Relaxed structures: TaNbC2

In TaNbC2, one C atom in 16 (next to 3 Nb and 2 Ta) was replaced by O, P or S. All runs used one cell of 32 atoms, in which the atoms and the lattice relaxed.

O substituting for C (next to 3 Nb and 2 Ta) in TaNbC2 (P-6m2), 1 in 16, relaxed in PBE (VASP):
{"group": "P-6m2", "cell": {"a": 7.414, "c": 8.869}, "sites": [["C", "1b", 0, 0, 0.5], ["C", "2h", "1/3", "2/3", 0.2504], ["C", "3j", 0.5036, 0.0071, 0], ["C", "3k", 0.5008, 0.0016, 0.5], ["C", "6n", 0.3292, 0.1646, 0.2497], ["Nb", "1c", "1/3", "2/3", 0], ["Nb", "1d", "1/3", "2/3", 0.5], ["Nb", "3j", 0.3352, 0.1676, 0], ["Nb", "3k", 0.3364, 0.1682, 0.5], ["O", "1a", 0, 0, 0], ["Ta", "2g", 0, 0, 0.2627], ["Ta", "6n", 0.5004, 0.0008, 0.2492]]}

P substituting for C (next to 3 Nb and 2 Ta) in TaNbC2 (P-6m2), 1 in 16, relaxed in PBE (VASP):
{"group": "P-6m2", "cell": {"a": 7.486, "c": 8.941}, "sites": [["C", "1b", 0, 0, 0.5], ["C", "2h", "1/3", "2/3", 0.2516], ["C", "3j", 0.0077, 0.5039, 0], ["C", "3k", 0, 0.5, 0.5], ["C", "6n", 0.3376, 0.1688, 0.2517], ["Nb", "1c", "1/3", "2/3", 0], ["Nb", "1d", "1/3", "2/3", 0.5], ["Nb", "3j", 0.3611, 0.1806, 0], ["Nb", "3k", 0.3367, 0.1684, 0.5], ["P", "1a", 0, 0, 0], ["Ta", "2g", 0, 0, 0.2658], ["Ta", "6n", 0.0007, 0.5004, 0.2516]]}

S substituting for C (next to 3 Nb and 2 Ta) in TaNbC2 (P-6m2), 1 in 16, relaxed in PBE (VASP):
{"group": "P-6m2", "cell": {"a": 7.482, "c": 8.938}, "sites": [["C", "1b", 0, 0, 0.5], ["C", "2h", "1/3", "2/3", 0.2513], ["C", "3j", 0.0049, 0.5024, 0], ["C", "3k", 0.5002, 0.0004, 0.5], ["C", "6n", 0.3353, 0.1676, 0.2513], ["Nb", "1c", "1/3", "2/3", 0], ["Nb", "1d", "1/3", "2/3", 0.5], ["Nb", "3j", 0.3598, 0.1799, 0], ["Nb", "3k", 0.337, 0.1685, 0.5], ["S", "1a", 0, 0, 0], ["Ta", "2g", 0, 0, 0.268], ["Ta", "6n", 0.0003, 0.5002, 0.2512]]}
